Relaxed structures: FeCo2PdN

In FeCo2PdN, one N atom in 6 was replaced by S or As. All runs used one cell of 30 atoms, in which the atoms and the lattice relaxed.

FeCo2PdN (P2/m), spin-polarized, relaxed in PBEsol:
{"group": "P2/m", "cell": {"a": 3.736, "b": 3.737, "c": 3.805, "beta": 90.03}, "sites": [["Co", "1f", 0, 0.5, 0.5], ["Co", "1g", 0.5, 0, 0.5], ["Fe", "1a", 0, 0, 0], ["N", "1c", 0, 0, 0.5], ["Pd", "1e", 0.5, 0.5, 0]]}

S substituting for N in FeCo2PdN (P2/m), 1 in 6, spin-polarized, relaxed in PBEsol:
{"group": "C2/m", "cell": {"a": 10.805, "b": 7.581, "c": 8.577, "beta": 109.36}, "sites": [["Co", "2c", 0, 0, 0.5], ["Co", "2d", 0, 0.5, 0.5], ["Co", "4g", 0, 0.2341, 0], ["Co", "4i", 0.167, 0, 0.1699], ["Co", "4i", 0.1816, 0.5, 0.1794], ["Co", "8j", 0.1658, 0.2509, 0.6633], ["Fe", "4i", 0.0821, 0, 0.8334], ["Fe", "4i", 0.0934, 0.5, 0.8187], ["Fe", "4i", 0.2455, 0, 0.5032], ["N", "2a", 0, 0, 0], ["N", "4i", 0.1573, 0, 0.663], ["N", "4i", 0.1715, 0.5, 0.6546], ["Pd", "4e", 0.25, 0.25, 0], ["Pd", "8j", 0.0832, 0.2528, 0.3324], ["S", "2b", 0, 0.5, 0]]}

As substituting for N in FeCo2PdN (P2/m), 1 in 6, spin-polarized, relaxed in PBEsol:
30
Lattice="3.8276 3.8109 -3.8535 3.7675 -3.7926 -3.8946 -3.7589 -0.071 -7.7101" pbc="T T T"
As 3.464 0.512 -13.9
Pd 2.124 1.782 -11.666
Fe 3.837 -0.189 -11.541
Pd 1.772 -2.022 -11.436
Co 5.723 -0.075 -9.692
Co -1.808 0.025 -9.671
Co 2.003 0.14 -9.697
N 0.07 0.251 -9.653
Co 3.769 -1.897 -9.622
N 3.858 0.002 -9.618
Co 0.034 2.03 -9.613
Co 0.333 -1.463 -9.326
Fe 3.776 -0.07 -7.716
Fe -0.034 0.14 -7.663
Pd 1.939 1.852 -7.709
Pd 1.954 -1.972 -7.629
Co 3.759 1.742 -5.871
Co 3.737 -2.053 -5.796
Co 0.032 -1.916 -5.774
N 3.621 -0.146 -5.776
N -0.057 -0.011 -5.811
Co -1.899 -0.137 -5.719
Co 1.811 -0.001 -5.745
Co 5.389 -0.305 -5.544
Fe 4.04 3.404 -4.153
Fe 0.033 -0.062 -3.912
Pd 1.913 -1.982 -3.837
Fe 3.741 0.106 -3.831
Pd 1.883 1.923 -3.835
N 0.038 -0.139 -2.073
